Relaxed structures: YCuZnP2

In YCuZnP2, one Y atom in 6 was replaced by Sr or Hf. All runs used one cell of 30 atoms, in which the atoms and the lattice relaxed.

Sr substituting for Y in YCuZnP2 (P3m1), 1 in 6, relaxed in PBEsol (VASP):
{"group": "P31m", "cell": {"a": 6.805, "c": 13.048}, "sites": [["Cu", "3c", 0, 0.3327, 0.3182], ["Cu", "3c", 0, 0.3349, 0.8219], ["P", "3c", 0, 0.3326, 0.1259], ["P", "3c", 0, 0.3416, 0.6326], ["P", "3c", 0, 0.6606, 0.367], ["P", "3c", 0, 0.6676, 0.8727], ["Sr", "1a", 0, 0, 0.4976], ["Y", "1a", 0, 0, 0.993], ["Y", "2b", "1/3", "2/3", 0.4925], ["Y", "2b", "1/3", "2/3", 0.9931], ["Zn", "3c", 0, 0.6658, 0.1859], ["Zn", "3c", 0, 0.6706, 0.6886]]}

Hf substituting for Y in YCuZnP2 (P3m1), 1 in 6, spin-polarized, relaxed in PBEsol (VASP):
{"group": "P31m", "cell": {"a": 6.764, "c": 12.805}, "sites": [["Cu", "3c", 0, 0.3306, 0.8184], ["Cu", "3c", 0, 0.3344, 0.3237], ["Hf", "1a", 0, 0, 0.4878], ["P", "3c", 0, 0.3184, 0.6233], ["P", "3c", 0, 0.3342, 0.1294], ["P", "3c", 0, 0.6652, 0.87], ["P", "3c", 0, 0.6747, 0.3752], ["Y", "1a", 0, 0, 0.993], ["Y", "2b", "1/3", "2/3", 0.4968], ["Y", "2b", "1/3", "2/3", 0.9929], ["Zn", "3c", 0, 0.657, 0.6848], ["Zn", "3c", 0, 0.6678, 0.1885]]}
